Relaxed structures: AlB3As4

Films of AlB3As4 with (11-20) faces were cut to different thicknesses. Each has the bulk's composition, and bare surfaces. Indices refer to the conventional cell of the ordered crystal (R3m). The in-plane lattice was held at the bulk's, and all atoms relaxed.

The (11-20) surface of AlB3As4 (R3m), 3.5 Å film, relaxed in r2SCAN:
16
Lattice="11.9477 -0.0154 0 -1.0316 6.0157 0 0 0 14.75" pbc="T T F"
As 11.019 2.863 5.955
As 2.869 1.156 6.511
As 8.086 4.468 6.56
As 4.949 5.81 6.571
B 9.263 2.869 6.985
Al 0.5 1.326 7.158
B 6.168 4.342 7.194
B 3.024 5.675 7.184
B 6.684 1.335 7.556
B 3.54 2.667 7.566
Al -0.016 4.334 7.592
B 8.747 5.876 7.765
As 8.602 1.46 8.19
As 5.465 2.802 8.179
As 2.353 4.164 8.239
As 10.503 5.871 8.795

The (11-20) surface of AlB3As4 (R3m), 3.5 Å film, relaxed in PBEsol:
16
Lattice="11.9544 -0.0005 0 -1.0247 5.9758 0 0 0 14.75" pbc="T T F"
As 11.018 2.869 5.925
As 2.866 1.12 6.503
As 8.1 4.458 6.565
As 4.955 5.77 6.576
B 9.286 2.875 6.984
Al 0.495 1.348 7.183
B 6.185 4.322 7.2
B 3.033 5.62 7.193
B 6.698 1.335 7.549
B 3.546 2.632 7.557
Al -0.018 4.336 7.567
B 8.773 5.862 7.766
As 8.612 1.47 8.185
As 5.468 2.782 8.174
As 2.354 4.108 8.247
As 10.506 5.857 8.825

The (11-20) surface of AlB3As4 (R3m), 5.2 Å film, relaxed in r2SCAN:
24
Lattice="11.9477 -0.0154 0 -1.0316 6.0157 0 0 0 16.4999" pbc="T T F"
As 11.026 3.013 5.985
As 3.057 1.484 6.389
As 8.067 4.464 6.399
As 5.027 5.968 6.42
Al 0.612 1.275 6.616
B 9.199 2.79 6.851
B 6.122 4.308 6.951
B 3.052 5.815 6.95
B 6.515 1.039 8.25
As 8.588 1.386 8.25
B 3.426 2.511 8.25
As 5.478 2.864 8.25
Al -0.13 3.805 8.25
As 2.369 4.357 8.25
B 8.506 5.513 8.25
As 10.557 5.818 8.25
B 6.122 4.308 9.549
B 3.052 5.815 9.55
B 9.199 2.79 9.649
Al 0.612 1.275 9.884
As 3.057 1.484 10.111
As 8.067 4.464 10.101
As 5.027 5.968 10.08
As 11.026 3.013 10.515

The (11-20) surface of AlB3As4 (R3m), 5.2 Å film, relaxed in PBEsol:
24
Lattice="11.9544 -0.0005 0 -1.0247 5.9758 0 0 0 16.4999" pbc="T T F"
As 11.007 2.998 5.985
As 3.087 1.494 6.387
As 8.074 4.446 6.406
As 5.035 5.94 6.426
Al 0.643 1.29 6.664
B 9.21 2.79 6.893
B 6.14 4.305 6.992
B 3.07 5.797 7
B 6.51 1.024 8.25
As 8.578 1.371 8.25
B 3.437 2.488 8.25
As 5.485 2.842 8.25
Al -0.141 3.737 8.25
As 2.375 4.321 8.25
B 8.496 5.471 8.25
As 10.543 5.772 8.25
B 6.14 4.305 9.508
B 3.07 5.797 9.5
B 9.21 2.79 9.607
Al 0.643 1.29 9.836
As 3.087 1.494 10.113
As 8.074 4.446 10.094
As 5.035 5.94 10.074
As 11.007 2.998 10.515

The (11-20) surface of AlB3As4 (R3m), 7.0 Å film, relaxed in r2SCAN:
32
Lattice="11.9477 -0.0154 0 -1.0316 6.0157 0 0 0 18.2499" pbc="T T F"
As 10.978 3.002 5.829
As 3.082 1.494 6.449
As 8.067 4.477 6.495
As 5.042 5.971 6.5
Al 0.611 1.344 6.594
B 9.212 2.791 6.856
B 6.119 4.306 7.04
B 3.074 5.808 6.993
Al -0.073 3.952 7.943
As 2.378 4.384 8.234
As 10.61 5.915 8.239
B 6.554 1.094 8.251
As 8.612 1.435 8.258
B 3.427 2.555 8.268
As 5.489 2.898 8.307
B 8.574 5.592 8.255
As 4.973 5.905 9.943
As 2.894 1.376 10.016
B 9.09 2.584 9.995
As 11.126 2.908 10.011
B 6.038 4.102 9.999
As 8.096 4.443 9.992
B 2.911 5.563 9.982
Al 0.443 0.944 10.307
B 6.635 1.298 11.209
B 3.59 2.8 11.257
B 8.697 5.799 11.394
As 5.558 2.964 11.75
Al 0.095 4.352 11.656
As 8.582 1.469 11.755
As 2.566 4.502 11.801
As 11.494 -0.005 12.421

The (11-20) surface of AlB3As4 (R3m), 7.0 Å film, relaxed in PBEsol:
32
Lattice="11.9544 -0.0005 0 -1.0247 5.9758 0 0 0 18.2499" pbc="T T F"
As 10.962 3.007 5.808
As 3.1 1.494 6.467
As 8.077 4.459 6.512
As 5.054 5.943 6.521
Al 0.615 1.356 6.614
B 9.226 2.783 6.868
B 3.088 5.774 7.018
B 6.132 4.287 7.063
Al -0.071 3.917 7.93
As 2.388 4.346 8.24
B 6.565 1.095 8.262
As 8.618 1.434 8.262
B 3.438 2.535 8.287
As 5.496 2.878 8.315
B 8.581 5.565 8.264
As 10.607 5.892 8.25
As 4.984 5.866 9.935
As 2.901 1.358 10.009
B 9.093 2.577 9.986
As 11.12 2.904 10
B 6.053 4.083 9.988
As 8.105 4.422 9.987
B 2.926 5.523 9.963
Al 0.441 0.929 10.32
B 6.644 1.299 11.187
B 3.601 2.786 11.232
B 8.714 5.771 11.382
Al 0.102 4.344 11.635
As 8.59 1.471 11.738
As 5.567 2.956 11.729
As 2.588 4.482 11.783
As 11.474 0.02 12.442

The (11-20) surface of AlB3As4 (R3m), 8.7 Å film, relaxed in r2SCAN:
40
Lattice="11.9477 -0.0154 0 -1.0316 6.0157 0 0 0 19.9999" pbc="T T F"
As 10.964 3.037 5.809
As 3.097 1.527 6.443
Al 0.617 1.381 6.507
As 8.053 4.471 6.462
As 5.055 5.996 6.508
B 9.206 2.794 6.853
B 6.125 4.321 7.046
B 3.091 5.847 7.008
Al -0.058 3.97 7.943
As 10.583 5.909 8.067
B 6.543 1.09 8.294
As 8.609 1.428 8.272
B 3.454 2.567 8.284
As 5.496 2.911 8.317
As 2.401 4.409 8.256
B 8.553 5.569 8.253
Al 0.539 0.994 10
As 2.95 1.463 10
B 9.111 2.572 10
As 11.157 2.94 10
B 6.038 4.102 10
As 8.099 4.457 10
B 2.912 5.601 10
As 5.007 5.964 10
B 6.543 1.09 11.706
As 8.609 1.428 11.728
B 3.454 2.567 11.716
As 5.496 2.911 11.683
As 2.401 4.409 11.744
B 8.553 5.569 11.746
As 10.583 5.909 11.933
Al -0.058 3.97 12.057
B 6.125 4.321 12.954
B 3.091 5.847 12.992
B 9.206 2.794 13.146
Al 0.617 1.381 13.493
As 8.053 4.471 13.538
As 5.055 5.996 13.492
As 3.097 1.527 13.557
As 10.964 3.037 14.191

The (11-20) surface of AlB3As4 (R3m), 8.7 Å film, relaxed in PBEsol:
40
Lattice="11.9544 -0.0005 0 -1.0247 5.9758 0 0 0 19.9999" pbc="T T F"
As 10.944 3.055 5.798
Al 0.617 1.403 6.53
As 3.113 1.526 6.464
As 8.065 4.452 6.478
As 5.067 5.969 6.527
B 9.218 2.783 6.87
B 3.105 5.815 7.039
B 6.14 4.306 7.071
Al -0.055 3.935 7.943
As 10.576 5.886 8.07
B 6.552 1.087 8.305
As 8.614 1.424 8.28
B 3.469 2.548 8.296
As 5.505 2.893 8.327
As 2.415 4.371 8.269
B 8.557 5.536 8.267
Al 0.554 0.987 10
As 2.97 1.452 10
B 9.11 2.559 10
As 11.144 2.936 10
B 6.051 4.083 10
As 8.106 4.43 10
B 2.93 5.561 10
As 5.022 5.927 10
B 6.552 1.087 11.694
As 8.614 1.424 11.72
B 3.469 2.548 11.704
As 5.505 2.893 11.673
As 2.415 4.371 11.731
B 8.557 5.536 11.733
As 10.576 5.886 11.93
Al -0.055 3.935 12.057
B 6.14 4.306 12.929
B 3.105 5.815 12.961
B 9.218 2.783 13.13
Al 0.617 1.403 13.47
As 3.113 1.526 13.536
As 8.065 4.452 13.522
As 5.067 5.969 13.473
As 10.944 3.055 14.202
